Computed properties of Sn2GeTeSe3 (Cm)

This crystal was derived from Sn2GeTe4 (C2/m) by replacing 75% of the Te by Se in an ordered pattern.

How was it computed?
Structure relaxed by PBEsol in a DFT program. Relaxed separately: the hybrid HSE06 and the hybrid HISS+SOC.

Computing times, on virtual CPUs of a shared AMD EPYC server
Method | k-points | One run
PBEsol | 9×6×9 | 2.6 min on 1 CPU
r2SCAN | 9×6×9 | 2.4 min on 1 CPU
HSE06 | 7×5×7 | 2 min on 8 CPUs
HISS+SOC | 7×5×7 | 8.5 min on 16 CPUs
One run is the wall time to compute the 7-atom cell from scratch, at fixed geometry with those k-points, plus any analysis of its bands, orbitals and charges, which differs between methods.

HSE06 tends to make a metal's bands too wide and its moments too large, so a GGA is often nearer to measurement. HISS is a doubly range-separated hybrid on PBE, with exact exchange only at middle range. The density of states is a broadened average over interpolated bands, and can be 20% or more from the value at the Fermi level itself. A review of the runs doubts the band gap and volume per atom from HISS+SOC, as this method may have relaxed the cell to another structure than the given one.

Where are the atoms?
The crystal is monoclinic (Cm). Its primitive cell in JSON:
{"lattice_angstrom": [[0.0, 3.9608, 0.0], [-3.0127, 0.0, 6.2692], [7.352, -1.9804, 0.0806]], "species": ["Ge", "Sn", "Sn", "Se", "Se", "Se", "Te"], "fractional": [[0.9975, 0.0167, 0.995], [0.2591, 0.2683, 0.5183], [0.7336, 0.7175, 0.4672], [0.1154, 0.4415, 0.2308], [0.3728, 0.0222, 0.7456], [0.6247, 0.9805, 0.2494], [0.8968, 0.5532, 0.7936]]}

What is known of its stability?
At 0 K, PBEsol finds no imaginary vibration at the zone centre, though r2SCAN in a DFT program finds almost no stiffness against one strain. Its PBEsol energy of mixing from Sn2GeTe4 and Sn2GeSe4 in the C2/m structure is +8 meV/atom.

What does the calculation predict?
Method | Formation energy (eV/atom) | Volume per atom (Å³) | Bulk modulus (GPa) | Density of states within 0.4 eV of E_F (states/eV per atom)
PBEsol | −0.266 | 26.22 | 47 | 0.35
HSE06 | −0.217 | 27.17 | n/a | 0.26
HISS+SOC | n/a | 28.20 | n/a | n/a

It has no band gap in PBEsol, and the states at the Fermi level are mainly Se p and Sn s. It has none in HSE06 either.